Relaxed structures: InGa2Al2As5

Films of InGa2Al2As5 with (11-20) faces were cut to different thicknesses. Each has the bulk's composition, and bare surfaces. Indices refer to the conventional cell of the ordered crystal (R3m). The in-plane lattice was held at the bulk's, and all atoms relaxed.

InGa2Al2As5 (R3m), relaxed in LDA (VASP):
{"group": "R3m", "cell": {"a": 4.036, "c": 49.548}, "sites": [["Al", "3a", 0, 0, 0.2007], ["Al", "3a", 0, 0, 0.5994], ["As", "3a", 0, 0, 0.1513], ["As", "3a", 0, 0, 0.347], ["As", "3a", 0, 0, 0.55], ["As", "3a", 0, 0, 0.7534], ["As", "3a", 0, 0, 0.9486], ["Ga", "3a", 0, 0, 0.8022], ["Ga", "3a", 0, 0, 0.9978], ["In", "3a", 0, 0, 0.3996]]}

The (11-20) surface of InGa2Al2As5 (R3m), 4.0 Å film, relaxed in LDA (VASP):
20
Lattice="16.6794 0.001 0 -0.9772 6.9224 0 0 0 15.0187" pbc="T T F"
As 4.229 1.626 6.077
As 10.939 0.185 6.309
As 13.851 2.939 6.301
As 7.03 4.38 6.314
As 0.056 5.634 6.292
Ga 6.286 2.245 7.17
In 2.36 6.405 7.227
Al 13.048 0.873 7.279
Ga 15.971 3.561 7.262
Al 9.156 5.039 7.278
Al 9.644 1.578 7.74
Al 12.559 4.334 7.74
Ga 16.459 0.1 7.757
In 2.849 2.944 7.792
Ga 5.797 5.706 7.848
As 7.519 0.919 8.705
As 0.544 2.173 8.727
As 10.45 3.646 8.71
As 13.363 6.4 8.718
As 3.74 5.087 8.942

The (11-20) surface of InGa2Al2As5 (R3m), 6.1 Å film, relaxed in LDA (VASP):
30
Lattice="16.6794 0.001 0 -0.9772 6.9224 0 0 0 17.0375" pbc="T T F"
As 4.07 1.842 6.101
As 10.759 0.371 6.312
As 13.684 3.099 6.317
As 6.902 4.532 6.304
As -0.178 5.84 6.299
In 2.332 6.38 6.748
Al 13.045 0.844 6.937
Ga 6.31 2.258 6.879
Ga 15.963 3.576 6.937
Al 9.188 5.029 6.924
As 7.529 0.913 8.519
Al 9.988 1.213 8.519
As 0.558 2.205 8.519
In 3.195 2.551 8.519
As 10.443 3.656 8.519
Al 12.9 3.947 8.519
As 3.736 5.093 8.519
Ga 6.177 5.383 8.519
As 13.333 6.394 8.519
Ga -0.889 6.685 8.519
Al 13.045 0.844 10.1
Ga 15.963 3.576 10.101
Al 9.188 5.029 10.113
Ga 6.31 2.258 10.159
In 2.332 6.38 10.29
As 10.759 0.371 10.726
As 13.684 3.099 10.721
As 6.902 4.532 10.733
As -0.178 5.84 10.738
As 4.07 1.842 10.937

The (11-20) surface of InGa2Al2As5 (R3m), 8.1 Å film, relaxed in LDA (VASP):
40
Lattice="16.6794 0.001 0 -0.9772 6.9224 0 0 0 19.0562" pbc="T T F"
As 4.104 1.822 5.986
As 10.784 0.358 6.308
As 13.663 3.103 6.312
As 6.894 4.537 6.321
As -0.189 5.844 6.308
In 2.292 6.45 6.841
Ga 6.266 2.286 6.954
Ga 15.898 3.62 7.041
Al 13.016 0.891 7.071
Al 9.137 5.076 7.059
In 3.09 2.65 8.268
Al 9.924 1.285 8.399
Al 12.827 4.026 8.419
Ga 6.076 5.461 8.433
Ga -0.942 6.771 8.441
As 7.488 0.961 8.562
As 0.501 2.266 8.561
As 10.391 3.702 8.599
As 3.665 5.147 8.578
As 13.308 6.44 8.6
As 10.88 0.241 10.458
As 4.154 1.686 10.478
As 13.796 2.979 10.457
As 7 4.423 10.494
As 0.013 5.727 10.495
Al 13.316 0.565 10.637
Ga 6.564 2 10.623
Ga -0.453 3.31 10.615
Al 9.436 4.746 10.657
In 2.601 6.112 10.788
Ga 16.387 0.159 12.015
Al 9.626 1.614 11.998
Al 12.527 4.352 11.986
Ga 5.778 5.747 12.102
In 2.781 2.989 12.215
As 7.383 1.076 12.735
As 0.3 2.383 12.748
As 10.295 3.819 12.748
As 13.175 6.564 12.745
As 3.615 5.283 13.07
